Relaxed structures: YRuIrSi2

The amount of Pd in YRuIrSi2 was varied, by putting it in place of one Ru atom in cells of 45 and 25 atoms. In each cell the atoms and the lattice relaxed.

YRuIrSi2 (I-4m2), relaxed in r2SCAN+SOC:
{"group": "I-4m2", "cell": {"a": 4.114, "c": 9.715}, "sites": [["Ir", "2c", 0, 0.5, 0.25], ["Ru", "2d", 0, 0.5, 0.75], ["Si", "4e", 0, 0, 0.3725], ["Y", "2a", 0, 0, 0]]}

YRuIrSi2 (I-4m2), relaxed in HISS:
{"group": "I-4m2", "cell": {"a": 4.098, "c": 9.619}, "sites": [["Ir", "2c", 0, 0.5, 0.25], ["Ru", "2d", 0, 0.5, 0.75], ["Si", "4e", 0, 0, 0.3706], ["Y", "2a", 0, 0, 0]]}

YRuIrSi2 (I-4m2), relaxed in HSE06:
{"group": "I-4m2", "cell": {"a": 4.105, "c": 9.673}, "sites": [["Ir", "2c", 0, 0.5, 0.25], ["Ru", "2d", 0, 0.5, 0.75], ["Si", "4e", 0, 0, 0.3714], ["Y", "2a", 0, 0, 0]]}

Pd substituting for Ru in YRuIrSi2 (I-4m2), 11.1% Pd, relaxed in r2SCAN:
{"group": "I-4m2", "cell": {"a": 12.316, "c": 9.771}, "sites": [["Ir", "2b", 0, 0, 0.5], ["Ir", "8g", 0.1648, 0.1648, 0], ["Ir", "8i", 0, 0.3337, 0.4994], ["Pd", "2a", 0, 0, 0], ["Ru", "8g", 0.1676, 0.1676, 0.5], ["Ru", "8i", 0, 0.3333, 0.0005], ["Si", "4f", 0, 0.5, 0.6222], ["Si", "8i", 0, 0.1672, 0.6215], ["Si", "8i", 0, 0.172, 0.8723], ["Si", "16j", 0.1661, 0.3327, 0.1229], ["Y", "2c", 0, 0.5, 0.25], ["Y", "8h", 0.1665, 0.3335, 0.75], ["Y", "8i", 0, 0.1683, 0.2527]]}

Pd substituting for Ru in YRuIrSi2 (I-4m2), 11.1% Pd, relaxed in PBEsol:
{"group": "I-4m2", "cell": {"a": 12.236, "c": 9.74}, "sites": [["Ir", "2b", 0, 0, 0.5], ["Ir", "8g", 0.1649, 0.1649, 0], ["Ir", "8i", 0, 0.3338, 0.4994], ["Pd", "2a", 0, 0, 0], ["Ru", "8g", 0.1676, 0.1676, 0.5], ["Ru", "8i", 0, 0.3333, 0.0005], ["Si", "4f", 0, 0.5, 0.6236], ["Si", "8i", 0, 0.1672, 0.6226], ["Si", "8i", 0, 0.1715, 0.8715], ["Si", "16j", 0.1661, 0.3328, 0.1241], ["Y", "2c", 0, 0.5, 0.25], ["Y", "8h", 0.1665, 0.3335, 0.75], ["Y", "8i", 0, 0.1682, 0.2526]]}

Pd substituting for Ru in YRuIrSi2 (I-4m2), 11.1% Pd, relaxed in HISS:
{"group": "I-4m2", "cell": {"a": 12.256, "c": 9.689}, "sites": [["Ir", "2b", 0, 0, 0.5], ["Ir", "8g", 0.1643, 0.1643, 0], ["Ir", "8i", 0, 0.3338, 0.4993], ["Pd", "2a", 0, 0, 0], ["Ru", "8g", 0.1678, 0.1678, 0.5], ["Ru", "8i", 0, 0.3334, 0.0008], ["Si", "4f", 0, 0.5, 0.6208], ["Si", "8i", 0, 0.1673, 0.6196], ["Si", "8i", 0, 0.1732, 0.873], ["Si", "16j", 0.1659, 0.3325, 0.1214], ["Y", "2c", 0, 0.5, 0.25], ["Y", "8h", 0.1666, 0.3334, 0.75], ["Y", "8i", 0, 0.1689, 0.2534]]}

Pd substituting for Ru in YRuIrSi2 (I-4m2), 11.1% Pd, relaxed in HSE06:
{"group": "I-4m2", "cell": {"a": 12.28, "c": 9.739}, "sites": [["Ir", "2b", 0, 0, 0.5], ["Ir", "8g", 0.1645, 0.1645, 0], ["Ir", "8i", 0, 0.3338, 0.4993], ["Pd", "2a", 0, 0, 0], ["Ru", "8g", 0.1677, 0.1677, 0.5], ["Ru", "8i", 0, 0.3334, 0.0007], ["Si", "4f", 0, 0.5, 0.6215], ["Si", "8i", 0, 0.1673, 0.6203], ["Si", "8i", 0, 0.1728, 0.8726], ["Si", "16j", 0.166, 0.3326, 0.122], ["Y", "2c", 0, 0.5, 0.25], ["Y", "8h", 0.1666, 0.3334, 0.75], ["Y", "8i", 0, 0.1687, 0.2532]]}

Pd substituting for Ru in YRuIrSi2 (I-4m2), 20% Pd, relaxed in r2SCAN:
{"group": "I-4", "cell": {"a": 9.159, "c": 9.815}, "sites": [["Ir", "2d", 0, 0.5, 0.75], ["Ir", "8g", 0.0991, 0.7966, 0.2504], ["Pd", "2c", 0, 0.5, 0.25], ["Ru", "8g", 0.0982, 0.8008, 0.7497], ["Si", "4e", 0, 0, 0.3734], ["Si", "8g", 0.1014, 0.3001, 0.8722], ["Si", "8g", 0.103, 0.2931, 0.1225], ["Y", "2a", 0, 0, 0], ["Y", "8g", 0.1, 0.299, 0.5015]]}

Pd substituting for Ru in YRuIrSi2 (I-4m2), 20% Pd, relaxed in PBEsol:
{"group": "I-4", "cell": {"a": 9.1, "c": 9.787}, "sites": [["Ir", "2d", 0, 0.5, 0.75], ["Ir", "8g", 0.0992, 0.7967, 0.2504], ["Pd", "2c", 0, 0.5, 0.25], ["Ru", "8g", 0.0982, 0.8009, 0.7498], ["Si", "4e", 0, 0, 0.3746], ["Si", "8g", 0.1014, 0.3001, 0.8733], ["Si", "8g", 0.1027, 0.2936, 0.1216], ["Y", "2a", 0, 0, 0], ["Y", "8g", 0.0999, 0.2992, 0.5015]]}

Pd substituting for Ru in YRuIrSi2 (I-4m2), 20% Pd, relaxed in r2SCAN+SOC:
{"group": "I-4", "cell": {"a": 9.157, "c": 9.815}, "sites": [["Ir", "2d", 0, 0.5, 0.75], ["Ir", "8g", 0.0991, 0.7966, 0.2504], ["Pd", "2c", 0, 0.5, 0.25], ["Ru", "8g", 0.0982, 0.8008, 0.7497], ["Si", "4e", 0, 0, 0.3736], ["Si", "8g", 0.1013, 0.3001, 0.8723], ["Si", "8g", 0.103, 0.2932, 0.1224], ["Y", "2a", 0, 0, 0], ["Y", "8g", 0.1, 0.2991, 0.5015]]}

Pd substituting for Ru in YRuIrSi2 (I-4m2), 20% Pd, relaxed in HISS:
{"group": "I-4", "cell": {"a": 9.113, "c": 9.737}, "sites": [["Ir", "2d", 0, 0.5, 0.75], ["Ir", "8g", 0.099, 0.7959, 0.2504], ["Pd", "2c", 0, 0.5, 0.25], ["Ru", "8g", 0.0979, 0.801, 0.7495], ["Si", "4e", 0, 0, 0.372], ["Si", "8g", 0.1016, 0.3, 0.8706], ["Si", "8g", 0.1036, 0.2917, 0.1233], ["Y", "2a", 0, 0, 0], ["Y", "8g", 0.1003, 0.2985, 0.5021]]}

Pd substituting for Ru in YRuIrSi2 (I-4m2), 20% Pd, relaxed in HSE06:
{"group": "I-4", "cell": {"a": 9.131, "c": 9.786}, "sites": [["Ir", "2d", 0, 0.5, 0.75], ["Ir", "8g", 0.099, 0.7961, 0.2505], ["Pd", "2c", 0, 0.5, 0.25], ["Ru", "8g", 0.0979, 0.8009, 0.7496], ["Si", "4e", 0, 0, 0.3726], ["Si", "8g", 0.1015, 0.3, 0.8712], ["Si", "8g", 0.1034, 0.2921, 0.1229], ["Y", "2a", 0, 0, 0], ["Y", "8g", 0.1002, 0.2987, 0.502]]}
